Crystal record: Ti5Cu6Al (Immm)

This crystal was built from Ti5Ru6Al (Immm) by replacing Ru by Cu.

How was it computed?
We optimised the atoms and lattice with plane-wave r2SCAN, keeping the symmetry. For comparison we relaxed it with the hybrid HSE06 and PBEsol.

Computing times, on virtual CPUs of a shared AMD EPYC server
Method | k-points | One run
r2SCAN | 7×7×7 | 2.9 min on 2 CPUs
PBEsol | 7×7×7 | 2.4 min on 1 CPU
r2SCAN+rVV10 | 7×7×7 | 81 s on 2 CPUs
HSE06 | 7×7×7 | 1.9 min on 16 CPUs
HSE12 | 7×7×7 | 2.4 min on 16 CPUs
One run is the wall time to compute the 12-atom cell from scratch, at fixed geometry with those k-points, plus any analysis of its bands, orbitals and charges, which differs between methods.

r2SCAN tends to overstate a metal's moments. HSE06 tends to make a metal's bands too wide and its moments too large, so a GGA is often nearer to measurement. Bulk Ti5Cu6Al was computed with parallel spins. At its relaxed geometry under PBEsol, the lower of two antiparallel starts ends within 15 meV per magnetic atom, so the true order is left open. That test may not hold for r2SCAN, which finds much larger moments.

Where are the atoms?
The crystal is orthorhombic (Immm). Its primitive cell in extended XYZ format, in Å:
12
Lattice="-4.1991 0 0 0 6.4346 0 2.0996 -3.2173 -6.2351" pbc="T T T"
Al 0 3.217 0
Ti 0 0 0
Ti -2.1 3.217 -2.226
Ti 0 0 -4.009
Ti 0 3.217 -4.28
Ti -2.1 0 -1.955
Cu -2.1 4.605 0
Cu -2.1 1.83 0
Cu -2.1 -1.467 -4.203
Cu 0 4.684 -2.032
Cu -2.1 1.467 -4.203
Cu 0 1.75 -2.032

What does the calculation predict?
Formation energy (eV/atom): r2SCAN gives −0.164, HSE06 gives −0.129, PBEsol gives −0.128
Spin moment per atom (μB): r2SCAN gives 0.38, HSE06 gives 0.44, PBEsol gives 0.30
Volume per atom (Å³): r2SCAN gives 14.04, HSE06 gives 14.29, PBEsol gives 13.76
Bulk modulus (GPa): r2SCAN gives 140, PBEsol gives 143

It has no band gap in r2SCAN, and the states at the Fermi level are mainly Ti d. It has none in HSE06 or HSE12 either.

What is known of its stability?
At 0 K, PBEsol finds no imaginary vibration at the zone centre, though the machine-learned potential MACE-MPA-0 finds it unstable, with imaginary vibration in a supercell of 48 atoms (down to 34i cm⁻¹).